Relaxed structures: Ge2Si3

Biaxial strain was applied to Ge2Si3 in the (010) plane. Positive strain is tensile. Indices refer to the conventional cell of the ordered crystal (Cm). On the cubic axes of the simpler crystal in which Si and Ge aren't told apart, (010) is of the type {110}. The atoms and the rest of the lattice relaxed, so that the only stress is the imposed one.

Ge2Si3 (Cm), -1% biaxial strain in the (010) plane, relaxed in PBEsol (GPAW):
{"group": "Cm", "cell": {"a": 12.845, "b": 3.936, "c": 9.487, "beta": 119.56}, "sites": [["Ge", "2a", 0.0983, 0.5, 0.148], ["Ge", "2a", 0.2016, 0, 0.5486], ["Ge", "2a", 0.3042, 0.5, 0.7067], ["Ge", "2a", 0.496, 0.5, 0.497], ["Si", "2a", 0.0049, 0, 0.7545], ["Si", "2a", 0.1008, 0.5, 0.897], ["Si", "2a", 0.2001, 0, 0.2965], ["Si", "2a", 0.3006, 0.5, 0.9561], ["Si", "2a", 0.3966, 0, 0.0995], ["Si", "2a", 0.3969, 0, 0.3461]]}

Ge2Si3 (Cm), -2% biaxial strain in the (010) plane, relaxed in PBEsol (GPAW):
{"group": "Cm", "cell": {"a": 12.715, "b": 3.959, "c": 9.391, "beta": 119.56}, "sites": [["Ge", "2a", 0.0988, 0.5, 0.1487], ["Ge", "2a", 0.2021, 0, 0.5494], ["Ge", "2a", 0.3038, 0.5, 0.7061], ["Ge", "2a", 0.4954, 0.5, 0.4961], ["Si", "2a", 0.0054, 0, 0.7552], ["Si", "2a", 0.1003, 0.5, 0.8962], ["Si", "2a", 0.1995, 0, 0.2958], ["Si", "2a", 0.3011, 0.5, 0.957], ["Si", "2a", 0.3961, 0, 0.0987], ["Si", "2a", 0.3974, 0, 0.3468]]}

Ge2Si3 (Cm), -3% biaxial strain in the (010) plane, relaxed in PBEsol (GPAW):
{"group": "Cm", "cell": {"a": 12.585, "b": 3.988, "c": 9.295, "beta": 119.56}, "sites": [["Ge", "2a", 0.0994, 0.5, 0.1496], ["Ge", "2a", 0.2027, 0, 0.5504], ["Ge", "2a", 0.3032, 0.5, 0.7053], ["Ge", "2a", 0.4947, 0.5, 0.4951], ["Si", "2a", 0.0062, 0, 0.7562], ["Si", "2a", 0.0996, 0.5, 0.8952], ["Si", "2a", 0.1989, 0, 0.2948], ["Si", "2a", 0.3017, 0.5, 0.9582], ["Si", "2a", 0.3954, 0, 0.0976], ["Si", "2a", 0.398, 0, 0.3476]]}

Ge2Si3 (Cm), -3% biaxial strain in the (010) plane, other dimensions held, relaxed in PBEsol (GPAW):
{"group": "Cm", "cell": {"a": 12.585, "b": 3.912, "c": 9.295, "beta": 119.56}, "sites": [["Ge", "2a", 0.0988, 0.5, 0.1487], ["Ge", "2a", 0.2021, 0, 0.5494], ["Ge", "2a", 0.3038, 0.5, 0.7062], ["Ge", "2a", 0.4954, 0.5, 0.4961], ["Si", "2a", 0.0055, 0, 0.7552], ["Si", "2a", 0.1002, 0.5, 0.8961], ["Si", "2a", 0.1995, 0, 0.2957], ["Si", "2a", 0.3011, 0.5, 0.9572], ["Si", "2a", 0.3961, 0, 0.0986], ["Si", "2a", 0.3975, 0, 0.3469]]}
